Relaxed structures: Ag2S

Films of Ag2S with (010) faces were cut to different thicknesses. Each has the bulk's composition, and bare surfaces. The in-plane lattice was held at the bulk's, and all atoms relaxed.

The (010) surface of Ag2S (Cmcm), 3.7 Å film, relaxed in PBE:
6
Lattice="4.6014 0 0 0 7.9566 0 0 0 15.6967" pbc="T T F"
S 0 5.967 6.508
Ag 2.301 5.967 7.178
Ag 0 0 7.848
Ag 0 3.978 7.848
Ag 2.301 1.989 8.518
S 0 1.989 9.188

The (010) surface of Ag2S (Cmcm), 7.4 Å film, relaxed in PBE:
12
Lattice="4.6014 0 0 0 7.9566 0 0 0 19.4066" pbc="T T F"
S 0 5.967 6.444
Ag 2.301 5.967 7.317
Ag 0 4.001 7.808
Ag 0 7.934 7.808
Ag 2.301 1.989 8.441
S 0 1.989 9.133
S 2.301 5.967 10.274
Ag 0 5.967 10.966
Ag 2.301 0.023 11.598
Ag 2.301 3.955 11.598
Ag 0 1.989 12.09
S 2.301 1.989 12.963

The (010) surface of Ag2S (Cmcm), 11.1 Å film, relaxed in PBE:
18
Lattice="4.6014 0 0 0 7.9566 0 0 0 23.1165" pbc="T T F"
S 0 5.967 6.453
Ag 2.301 5.967 7.36
Ag 0 4.017 7.839
Ag 0 7.918 7.839
Ag 2.301 1.989 8.452
S 0 1.989 9.146
S 2.301 5.967 10.21
Ag 0 5.967 11.204
Ag 2.301 0 11.558
Ag 2.301 3.978 11.558
Ag 0 1.989 11.912
S 2.301 1.989 12.907
S 0 5.967 13.971
Ag 2.301 5.967 14.665
Ag 0 0.039 15.278
Ag 0 3.94 15.278
Ag 2.301 1.989 15.756
S 0 1.989 16.663

The (010) surface of Ag2S (Cmcm), 14.8 Å film, relaxed in PBE:
24
Lattice="4.6014 0 0 0 7.9566 0 0 0 26.8264" pbc="T T F"
S 0 5.967 6.456
Ag 2.301 5.967 7.365
Ag 0 4.021 7.848
Ag 0 7.914 7.848
Ag 2.301 1.989 8.457
S 0 1.989 9.15
S 2.301 5.967 10.204
Ag 0 5.967 11.225
Ag 2.301 3.995 11.575
Ag 2.301 7.94 11.575
Ag 0 1.989 11.882
S 2.301 1.989 12.901
S 0 5.967 13.925
Ag 2.301 5.967 14.944
Ag 0 0.017 15.251
Ag 0 3.961 15.251
Ag 2.301 1.989 15.602
S 0 1.989 16.623
S 2.301 5.967 17.677
Ag 0 5.967 18.369
Ag 2.301 0.043 18.979
Ag 2.301 3.936 18.979
Ag 0 1.989 19.461
S 2.301 1.989 20.37

The (010) surface of Ag2S (Cmcm), 14.8 Å film, relaxed in r2SCAN:
24
Lattice="4.7569 0 0 0 7.384 0 0 0 26.8264" pbc="T T F"
S 0 5.538 6.555
Ag 2.378 5.538 7.273
Ag 0 3.764 8.146
Ag 0 7.312 8.146
Ag 2.378 1.846 9.063
S 0 1.846 9.59
S 2.378 5.538 10.122
Ag 0 5.538 10.897
Ag 2.378 3.729 11.706
Ag 2.378 7.347 11.706
Ag 0 1.846 12.332
S 2.378 1.846 13.201
S 0 5.538 13.625
Ag 2.378 5.538 14.495
Ag 0 0.037 15.121
Ag 0 3.655 15.121
Ag 2.378 1.846 15.929
S 0 1.846 16.705
S 2.378 5.538 17.236
Ag 0 5.538 17.763
Ag 2.378 0.072 18.68
Ag 2.378 3.62 18.68
Ag 0 1.846 19.554
S 2.378 1.846 20.272
